Relaxed structures: Ba3Mn2S6

In Ba3Mn2S6, one Ba atom in 9 (8-fold site) was replaced by K, Cs or La. All runs used one cell of 33 atoms, in which the atoms and the lattice relaxed.

Ba3Mn2S6 (Fmmm), spin-polarized, relaxed in PBEsol:
{"group": "Fmmm", "cell": {"a": 6.541, "b": 6.543, "c": 24.781}, "sites": [["Ba", "4a", 0, 0, 0], ["Ba", "8i", 0, 0, 0.1766], ["Mn", "8i", 0, 0, 0.3939], ["S", "8i", 0, 0, 0.3027], ["S", "16j", 0.25, 0.25, 0.0855]]}

Ba3Mn2S6 (Fmmm), spin-polarized, relaxed in r2SCAN:
{"group": "Fmmm", "cell": {"a": 6.666, "b": 6.668, "c": 25.345}, "sites": [["Ba", "4a", 0, 0, 0], ["Ba", "8i", 0, 0, 0.1777], ["Mn", "8i", 0, 0, 0.394], ["S", "8i", 0, 0, 0.3025], ["S", "16j", 0.25, 0.25, 0.0851]]}

K substituting for Ba (8-fold site) in Ba3Mn2S6 (Fmmm), 1 in 9, spin-polarized, relaxed in PBEsol:
{"group": "Fmmm", "cell": {"a": 6.497, "b": 19.473, "c": 25.012}, "sites": [["Ba", "8h", 0, 0.1634, 0.5], ["Ba", "8i", 0, 0, 0.1767], ["Ba", "16m", 0, 0.1671, 0.323], ["K", "4a", 0, 0, 0], ["Mn", "8i", 0, 0, 0.3917], ["Mn", "16m", 0, 0.1663, 0.1071], ["S", "8i", 0, 0, 0.302], ["S", "16j", 0.25, 0.25, 0.0847], ["S", "16m", 0, 0.1673, 0.1974], ["S", "32p", 0.2494, 0.083, 0.4125]]}

K substituting for Ba (8-fold site) in Ba3Mn2S6 (Fmmm), 1 in 9, spin-polarized, relaxed in r2SCAN:
{"group": "Fmmm", "cell": {"a": 6.615, "b": 19.822, "c": 25.644}, "sites": [["Ba", "8h", 0, 0.1634, 0.5], ["Ba", "8i", 0, 0, 0.1781], ["Ba", "16m", 0, 0.1669, 0.3214], ["K", "4a", 0, 0, 0], ["Mn", "8i", 0, 0, 0.392], ["Mn", "16m", 0, 0.1664, 0.1069], ["S", "8i", 0, 0, 0.3017], ["S", "16j", 0.25, 0.25, 0.0843], ["S", "16m", 0, 0.1674, 0.1976], ["S", "32p", 0.2497, 0.083, 0.4132]]}

Cs substituting for Ba (8-fold site) in Ba3Mn2S6 (Fmmm), 1 in 9, spin-polarized, relaxed in PBEsol:
{"group": "Fmmm", "cell": {"a": 6.509, "b": 19.497, "c": 25.357}, "sites": [["Ba", "8h", 0, 0.1629, 0.5], ["Ba", "8i", 0, 0, 0.1777], ["Ba", "16m", 0, 0.1681, 0.322], ["Cs", "4a", 0, 0, 0], ["Mn", "8i", 0, 0, 0.3886], ["Mn", "16m", 0, 0.1668, 0.1085], ["S", "8i", 0, 0, 0.3006], ["S", "16j", 0.25, 0.25, 0.0841], ["S", "16m", 0, 0.1682, 0.1977], ["S", "32p", 0.2447, 0.0847, 0.4085]]}

Cs substituting for Ba (8-fold site) in Ba3Mn2S6 (Fmmm), 1 in 9, spin-polarized, relaxed in r2SCAN:
{"group": "Fmmm", "cell": {"a": 6.63, "b": 19.854, "c": 26.027}, "sites": [["Ba", "8h", 0, 0.1628, 0.5], ["Ba", "8i", 0, 0, 0.1791], ["Ba", "16m", 0, 0.1676, 0.3202], ["Cs", "4a", 0, 0, 0], ["Mn", "8i", 0, 0, 0.3887], ["Mn", "16m", 0, 0.1671, 0.1084], ["S", "8i", 0, 0, 0.3001], ["S", "16j", 0.25, 0.25, 0.0836], ["S", "16m", 0, 0.1686, 0.1979], ["S", "32p", 0.2444, 0.085, 0.4089]]}

La substituting for Ba (8-fold site) in Ba3Mn2S6 (Fmmm), 1 in 9, spin-polarized, relaxed in PBEsol:
{"group": "Fmmm", "cell": {"a": 6.552, "b": 19.66, "c": 24.374}, "sites": [["Ba", "8h", 0, 0.1692, 0.5], ["Ba", "8i", 0, 0, 0.1758], ["Ba", "16m", 0, 0.1653, 0.3239], ["La", "4a", 0, 0, 0], ["Mn", "8i", 0, 0, 0.3989], ["Mn", "16m", 0, 0.1664, 0.1038], ["S", "8i", 0, 0, 0.3052], ["S", "16j", 0.25, 0.25, 0.0866], ["S", "16m", 0, 0.1645, 0.1969], ["S", "32p", 0.2431, 0.0812, 0.0792]]}

La substituting for Ba (8-fold site) in Ba3Mn2S6 (Fmmm), 1 in 9, spin-polarized, relaxed in r2SCAN:
{"group": "Fmmm", "cell": {"a": 6.681, "b": 20.051, "c": 24.858}, "sites": [["Ba", "8h", 0, 0.1693, 0.5], ["Ba", "8i", 0, 0, 0.1769], ["Ba", "16m", 0, 0.1655, 0.323], ["La", "4a", 0, 0, 0], ["Mn", "8i", 0, 0, 0.3993], ["Mn", "16m", 0, 0.1662, 0.1035], ["S", "8i", 0, 0, 0.3052], ["S", "16j", 0.25, 0.25, 0.0863], ["S", "16m", 0, 0.1642, 0.1969], ["S", "32p", 0.2429, 0.0811, 0.0785]]}
